Relaxed structures: NbSn

A uniaxial stress strained NbSn along [001]. Positive strain is tensile. The atoms and the rest of the lattice relaxed, so that the only stress is the imposed one.

NbSn (I4/mmm), -0.8% uniaxial strain along [001], relaxed in r2SCAN (VASP):
{"group": "I4/mmm", "cell": {"a": 3.468, "c": 14.946}, "sites": [["Nb", "4e", 0, 0, 0.2014], ["Sn", "4e", 0, 0, 0.4032]]}

NbSn (I4/mmm), -0.8% uniaxial strain along [001], relaxed in PBEsol (VASP):
{"group": "I4/mmm", "cell": {"a": 3.43, "c": 14.886}, "sites": [["Nb", "4e", 0, 0, 0.203], ["Sn", "4e", 0, 0, 0.4042]]}

NbSn (I4/mmm), +0.8% uniaxial strain along [001], relaxed in r2SCAN (VASP):
{"group": "I4/mmm", "cell": {"a": 3.455, "c": 15.187}, "sites": [["Nb", "4e", 0, 0, 0.2022], ["Sn", "4e", 0, 0, 0.4032]]}

NbSn (I4/mmm), +0.8% uniaxial strain along [001], relaxed in PBEsol (VASP):
{"group": "I4/mmm", "cell": {"a": 3.417, "c": 15.126}, "sites": [["Nb", "4e", 0, 0, 0.2037], ["Sn", "4e", 0, 0, 0.4042]]}

NbSn (I4/mmm), +1.6% uniaxial strain along [001], relaxed in r2SCAN (VASP):
{"group": "I4/mmm", "cell": {"a": 3.449, "c": 15.308}, "sites": [["Nb", "4e", 0, 0, 0.2026], ["Sn", "4e", 0, 0, 0.4032]]}

NbSn (I4/mmm), +1.6% uniaxial strain along [001], relaxed in PBEsol (VASP):
{"group": "I4/mmm", "cell": {"a": 3.411, "c": 15.246}, "sites": [["Nb", "4e", 0, 0, 0.204], ["Sn", "4e", 0, 0, 0.4041]]}

NbSn (I4/mmm), +1.6% uniaxial strain along [001], other dimensions held, relaxed in r2SCAN (VASP):
{"group": "I4/mmm", "cell": {"a": 3.462, "c": 15.308}, "sites": [["Nb", "4e", 0, 0, 0.2025], ["Sn", "4e", 0, 0, 0.4028]]}

NbSn (I4/mmm), +1.6% uniaxial strain along [001], other dimensions held, relaxed in PBEsol (VASP):
{"group": "I4/mmm", "cell": {"a": 3.424, "c": 15.246}, "sites": [["Nb", "4e", 0, 0, 0.2039], ["Sn", "4e", 0, 0, 0.4038]]}
